Crystal record: Sr3Ru2Se7 (I4/mmm)

This crystal was derived from Sr3Ru2O7 (I4/mmm) by replacing O by Se.

How was it computed?
r2SCAN: meta-GGA DFT (VASP), gave the structure
PBEsol: plane-wave DFT (VASP), relaxed for itself
MACE-MPA-0: machine-learned potential, relaxed for itself

Computing times, on virtual CPUs of a shared Intel Xeon server
Method | k-points | One run
r2SCAN (VASP) | 7×7×7 | 3.2 min on 6 CPUs
PBEsol (VASP) | 7×7×7 | 2.4 min on 4 CPUs
HSE06 (VASP) | 4×4×4 | 40 min on 16 CPUs
MACE-MPA-0 | n/a | under 1 s on 1 CPU
One run is the wall time to compute the 12-atom cell from scratch, at fixed geometry with those k-points, plus any analysis of its bands, orbitals and charges, which differs between methods.

A machine-learned potential finds that this structure, once disturbed, distorts and gains at least 139 meV per atom. The density of states is a broadened average over interpolated bands, and can be 20% or more from the value at the Fermi level itself.

What does the calculation predict?
Property | r2SCAN | PBEsol | MACE-MPA-0
Formation energy (eV/atom) | −1.050 | −0.909 | −0.937
Volume per atom (Å³) | 24.72 | 23.63 | 24.57
Density of states within 0.4 eV of E_F (states/eV per atom) | 0.70 | 0.71 | n/a

It has no band gap in r2SCAN, and the states at the Fermi level are mainly Ru d and Se p.

What is known of its stability?
At 0 K, MACE-MPA-0 finds a vibration that is very soft or unstable.

Where are the atoms?
{"space_group": "I4/mmm (No. 139)", "abc_angstrom": [4.669, 4.669, 27.214], "angles": [90, 90, 90], "sites": [["Se", "2b", 0, 0, 0.5], ["Se", "4e", 0, 0, 0.2945], ["Se", "8g", 0, 0.5, 0.09], ["Sr", "2a", 0, 0, 0], ["Sr", "4e", 0, 0, 0.1767], ["Ru", "4e", 0, 0, 0.3819]]}